Relaxed structures: MgCd3S3Se

In MgCd3S3Se, a fraction x of the S atoms was replaced by Te. Every composition used one cell of 8 atoms with 3 of these sites, and the atoms and the lattice relaxed.

MgCd3S3Se (Pm), relaxed in MS1 (VASP):
{"group": "Pm", "cell": {"a": 6.807, "b": 4.184, "c": 7.25, "beta": 90.04}, "sites": [["Cd", "1a", 0.0129, 0, 0.8343], ["Cd", "1a", 0.4918, 0, 0.1794], ["Cd", "1b", 0.4954, 0.5, 0.6546], ["Mg", "1b", 0.9991, 0.5, 0.3315], ["S", "1a", 0.1147, 0, 0.1788], ["S", "1b", 0.1195, 0.5, 0.6538], ["S", "1b", 0.6358, 0.5, 0.3305], ["Se", "1a", 0.6228, 0, 0.837]]}

MgCd3S3Se (Pm), relaxed in LDA (SIESTA):
{"group": "Pm", "cell": {"a": 6.675, "b": 4.119, "c": 7.107, "beta": 90.01}, "sites": [["Cd", "1a", 0.0175, 0, 0.1644], ["Cd", "1a", 0.4905, 0, 0.821], ["Cd", "1b", 0.4939, 0.5, 0.3462], ["Mg", "1b", 0.9981, 0.5, 0.6682], ["S", "1a", 0.1155, 0, 0.8226], ["S", "1b", 0.1198, 0.5, 0.3423], ["S", "1b", 0.6311, 0.5, 0.6713], ["Se", "1a", 0.6256, 0, 0.164]]}

MgCd3TeS2Se (Pm), relaxed in r2SCAN (our DFT code):
{"group": "Pm", "cell": {"a": 6.987, "b": 4.31, "c": 7.421, "beta": 90.28}, "sites": [["Cd", "1a", 0.0021, 0, 0.8138], ["Cd", "1a", 0.5282, 0, 0.1742], ["Cd", "1b", 0.4852, 0.5, 0.6558], ["Mg", "1b", 0.9807, 0.5, 0.3587], ["S", "1b", 0.1186, 0.5, 0.6601], ["S", "1b", 0.6321, 0.5, 0.339], ["Se", "1a", 0.6202, 0, 0.825], ["Te", "1a", 0.1249, 0, 0.1733]]}

MgCd3TeS2Se (Pm), relaxed in PBEsol (our DFT code):
{"group": "Pm", "cell": {"a": 6.941, "b": 4.269, "c": 7.364, "beta": 90.16}, "sites": [["Cd", "1a", 0.0022, 0, 0.8132], ["Cd", "1a", 0.5279, 0, 0.1741], ["Cd", "1b", 0.4854, 0.5, 0.6564], ["Mg", "1b", 0.9799, 0.5, 0.3592], ["S", "1b", 0.1202, 0.5, 0.6616], ["S", "1b", 0.6294, 0.5, 0.339], ["Se", "1a", 0.6212, 0, 0.8252], ["Te", "1a", 0.1258, 0, 0.1713]]}

MgCd3TeS2Se (Pm), relaxed in MS1 (VASP):
{"group": "Pm", "cell": {"a": 7.017, "b": 4.32, "c": 7.454, "beta": 90.29}, "sites": [["Cd", "1a", 0.0031, 0, 0.8152], ["Cd", "1a", 0.5235, 0, 0.1741], ["Cd", "1b", 0.4871, 0.5, 0.6567], ["Mg", "1b", 0.9803, 0.5, 0.3585], ["S", "1b", 0.1195, 0.5, 0.6583], ["S", "1b", 0.6329, 0.5, 0.339], ["Se", "1a", 0.6213, 0, 0.8263], ["Te", "1a", 0.1244, 0, 0.1718]]}

MgCd3TeS2Se (Pm), relaxed in LDA (SIESTA):
{"group": "Pm", "cell": {"a": 6.895, "b": 4.239, "c": 7.295, "beta": 90.1}, "sites": [["Cd", "1a", 0.0025, 0, 0.8132], ["Cd", "1a", 0.5279, 0, 0.1739], ["Cd", "1b", 0.4849, 0.5, 0.6555], ["Mg", "1b", 0.9797, 0.5, 0.3598], ["S", "1b", 0.1208, 0.5, 0.6634], ["S", "1b", 0.6284, 0.5, 0.3381], ["Se", "1a", 0.6216, 0, 0.8242], ["Te", "1a", 0.1262, 0, 0.1719]]}

MgCd3Te2SSe (Pm), relaxed in r2SCAN (our DFT code):
{"group": "Pm", "cell": {"a": 7.214, "b": 4.412, "c": 7.636, "beta": 90.27}, "sites": [["Cd", "1a", 0.4708, 0, 0.8417], ["Cd", "1a", 0.9917, 0, 0.1439], ["Cd", "1b", 0.5138, 0.5, 0.3228], ["Mg", "1b", 0.0225, 0.5, 0.6945], ["S", "1a", 0.1153, 0, 0.8272], ["Se", "1a", 0.6227, 0, 0.1588], ["Te", "1b", 0.1224, 0.5, 0.3368], ["Te", "1b", 0.6328, 0.5, 0.6744]]}

MgCd3Te2SSe (Pm), relaxed in PBEsol (our DFT code):
{"group": "Pm", "cell": {"a": 7.142, "b": 4.386, "c": 7.57, "beta": 90.22}, "sites": [["Cd", "1a", 0.4712, 0, 0.8412], ["Cd", "1a", 0.992, 0, 0.1443], ["Cd", "1b", 0.5134, 0.5, 0.3218], ["Mg", "1b", 0.0235, 0.5, 0.6956], ["S", "1a", 0.116, 0, 0.8288], ["Se", "1a", 0.6226, 0, 0.1586], ["Te", "1b", 0.122, 0.5, 0.3358], ["Te", "1b", 0.6313, 0.5, 0.6737]]}

MgCd3Te2SSe (Pm), relaxed in MS1 (VASP):
{"group": "Pm", "cell": {"a": 7.233, "b": 4.414, "c": 7.648, "beta": 90.18}, "sites": [["Cd", "1a", 0.471, 0, 0.839], ["Cd", "1a", 0.992, 0, 0.1476], ["Cd", "1b", 0.5142, 0.5, 0.3242], ["Mg", "1b", 0.0221, 0.5, 0.6947], ["S", "1a", 0.1144, 0, 0.8274], ["Se", "1a", 0.6226, 0, 0.1574], ["Te", "1b", 0.1241, 0.5, 0.3364], ["Te", "1b", 0.6316, 0.5, 0.6735]]}

MgCd3Te2SSe (Pm), relaxed in LDA (SIESTA):
{"group": "Pm", "cell": {"a": 7.084, "b": 4.365, "c": 7.491, "beta": 90.27}, "sites": [["Cd", "1a", 0.4701, 0, 0.8429], ["Cd", "1a", 0.9928, 0, 0.142], ["Cd", "1b", 0.5135, 0.5, 0.3234], ["Mg", "1b", 0.0235, 0.5, 0.6939], ["S", "1a", 0.116, 0, 0.827], ["Se", "1a", 0.6232, 0, 0.161], ["Te", "1b", 0.1219, 0.5, 0.3335], ["Te", "1b", 0.6309, 0.5, 0.6764]]}

MgCd3Te3Se (Pm), relaxed in PBEsol (our DFT code):
{"group": "Pm", "cell": {"a": 7.368, "b": 4.51, "c": 7.793, "beta": 90.04}, "sites": [["Cd", "1a", 0.5063, 0, 0.154], ["Cd", "1a", 0.9788, 0, 0.8333], ["Cd", "1b", 0.505, 0.5, 0.679], ["Mg", "1b", 0.0056, 0.5, 0.3331], ["Se", "1a", 0.6196, 0, 0.8309], ["Te", "1a", 0.1255, 0, 0.1641], ["Te", "1b", 0.1228, 0.5, 0.6702], ["Te", "1b", 0.6284, 0.5, 0.3354]]}

MgCd3Te3Se (Pm), relaxed in MS1 (VASP):
{"group": "Pm", "cell": {"a": 7.436, "b": 4.556, "c": 7.876, "beta": 90.04}, "sites": [["Cd", "1a", 0.5055, 0, 0.1543], ["Cd", "1a", 0.982, 0, 0.8343], ["Cd", "1b", 0.5044, 0.5, 0.6773], ["Mg", "1b", 0.0045, 0.5, 0.3335], ["Se", "1a", 0.6206, 0, 0.831], ["Te", "1a", 0.1247, 0, 0.1657], ["Te", "1b", 0.1223, 0.5, 0.6696], ["Te", "1b", 0.6282, 0.5, 0.3344]]}

MgCd3Te3Se (Pm), relaxed in LDA (SIESTA):
{"group": "Pm", "cell": {"a": 7.303, "b": 4.475, "c": 7.729, "beta": 90.06}, "sites": [["Cd", "1a", 0.5066, 0, 0.1537], ["Cd", "1a", 0.9791, 0, 0.8333], ["Cd", "1b", 0.5049, 0.5, 0.6793], ["Mg", "1b", 0.0056, 0.5, 0.3333], ["Se", "1a", 0.6194, 0, 0.8304], ["Te", "1a", 0.1258, 0, 0.1637], ["Te", "1b", 0.1229, 0.5, 0.6708], ["Te", "1b", 0.6277, 0.5, 0.3355]]}
